Relaxed structures: Ge5Si3

One point defect at a time was put into Ge5Si3: Ge-on-Si antisite (site 2 of 3); Ge vacancy (site 4 of 5). The perfect cell has 32 atoms. Its lattice was held, and the atoms relaxed.

A neutral Ge-on-Si antisite (site 2 of 3) in Ge5Si3 (P1), 32-atom cell, relaxed in PBEsol (GPAW):
32
Lattice="5.3615 -1.9811 6.7333 6.5554 5.9353 -0.0043 -1.1952 7.9125 6.7328" pbc="T T T"
Ge 0.62 1.97 1.225
Si 2.981 1.977 1.678
Ge 3.561 3.956 2.915
Ge 5.973 3.954 3.392
Ge 5.956 7.882 3.364
Si 6.531 1.975 4.656
Si 6.529 5.93 4.653
Ge 6.529 9.89 4.651
Ge 8.9 5.934 5.05
Ge 2.385 3.956 5.061
Ge 2.346 7.912 5.055
Ge 3.007 1.97 6.339
Ge 9.553 3.955 6.333
Ge 3.01 5.938 6.34
Ge 2.991 9.889 6.34
Si 5.382 1.971 6.713
Si 5.386 5.943 6.711
Si 5.359 9.892 6.746
Ge 5.979 3.956 7.952
Ge 5.983 7.911 7.975
Ge 5.978 11.875 7.968
Si 8.341 3.952 8.403
Si 1.788 5.937 8.404
Si 8.349 7.915 8.404
Ge 8.904 5.929 9.647
Ge 8.908 9.895 9.647
Ge 2.36 7.91 9.654
Ge 4.766 3.984 10.099
Ge 4.774 7.912 10.129
Si 5.336 5.934 11.389
Ge 7.707 9.889 11.787
Si 4.181 5.928 13.441

A neutral Ge vacancy (site 4 of 5) in Ge5Si3 (P1), 32-atom cell, relaxed in PBEsol (GPAW):
31
Lattice="5.3615 -1.9811 6.7333 6.5554 5.9353 -0.0043 -1.1952 7.9125 6.7328" pbc="T T T"
Ge 0.579 1.963 1.202
Si 2.977 1.937 1.672
Ge 3.535 4.004 2.822
Ge 5.95 3.944 3.394
Ge 5.993 7.879 3.399
Si 6.507 9.894 4.638
Si 6.596 1.999 4.683
Si 6.622 5.887 4.68
Ge 2.337 3.938 5
Ge 2.333 7.919 5.003
Ge 9.023 5.553 5.31
Ge 2.973 1.902 6.324
Ge 2.993 5.932 6.334
Ge 2.968 9.978 6.293
Si 5.363 1.992 6.701
Si 11.738 3.978 6.67
Si 5.391 5.925 6.698
Si 5.36 9.899 6.711
Ge 6.049 3.952 7.942
Ge 5.921 11.913 7.937
Si 8.507 3.921 8.038
Ge 5.986 7.909 7.962
Si 1.775 5.958 8.423
Si 8.36 7.923 8.444
Ge 8.926 5.837 9.55
Ge 2.327 7.901 9.765
Ge 8.853 9.934 9.764
Ge 4.767 3.969 10.093
Ge 4.791 7.931 10.129
Si 5.276 5.934 11.402
Ge 7.775 10.287 12.071
